Computed properties of CaC6 (Pm-3m)

CaC6 was derived from CaB6 (Pm-3m) by replacing B by C.

VASP relaxed the cell in r2SCAN, with PBE PAW potentials (C, Ca_sv), a 520 eV cutoff, Gaussian smearing of 0.1 eV. That geometry also served for LDA (GPAW). A copy was also relaxed with PBEsol (VASP) and the machine-learned potential MACE-MPA-0.

Computing times, on virtual CPUs of a shared Intel Xeon server
Method | k-points | One run
r2SCAN (VASP) | 8×8×8 | not given
r2SCAN (GPAW) | 8×8×8 | 70 s on 2 CPUs
PBEsol (VASP) | 8×8×8 | not given
LDA (GPAW) | 8×8×8 | 39 s on 2 CPUs
MACE-MPA-0 | n/a | under 1 s on 1 CPU
One run is the wall time to compute the 7-atom cell from scratch, at fixed geometry with those k-points, plus any analysis of its bands, orbitals and charges, which differs between methods.

A machine-learned potential finds that this structure, once disturbed, distorts and gains at least 1359 meV per atom. The formation energy's elemental references include diamond-cubic C. The density of states is a broadened average over interpolated bands, and can be 20% or more from the value at the Fermi level itself.

The crystal is cubic (Pm-3m). Its primitive cell in extended XYZ format, in Å:
7
Lattice="3.9848 0 0 0 3.9848 0 0 0 3.9848" pbc="T T T"
C 0.651 1.992 1.992
C 1.992 1.992 3.333
C 1.992 1.992 0.651
C 1.992 0.651 1.992
C 1.992 3.333 1.992
C 3.333 1.992 1.992
Ca 0 0 0

At 0 K, PBEsol finds it unstable, with imaginary vibration at the zone centre (down to 822i cm⁻¹). In r2SCAN it is unstable against its elements.

Property | r2SCAN | PBEsol | MACE-MPA-0 | LDA
Formation energy (eV/atom) | 1.990 | 1.912 | 1.329 | n/a
Volume per atom (Å³) | 9.04 | 8.58 | 7.25 | n/a
Bulk modulus (GPa) | n/a | n/a | 271 | n/a
Density of states at E_F (states/eV per atom) | 0.48 | 0.53 | n/a | 0.54
Highest phonon at Γ (cm⁻¹) | n/a | 1334 | 1318 | n/a

It has no band gap in r2SCAN, and the states at the Fermi level are mainly C p and C s.

A sample of this composition has been made, with a cell that fits R-3m (quoted by Walters et al., 2011).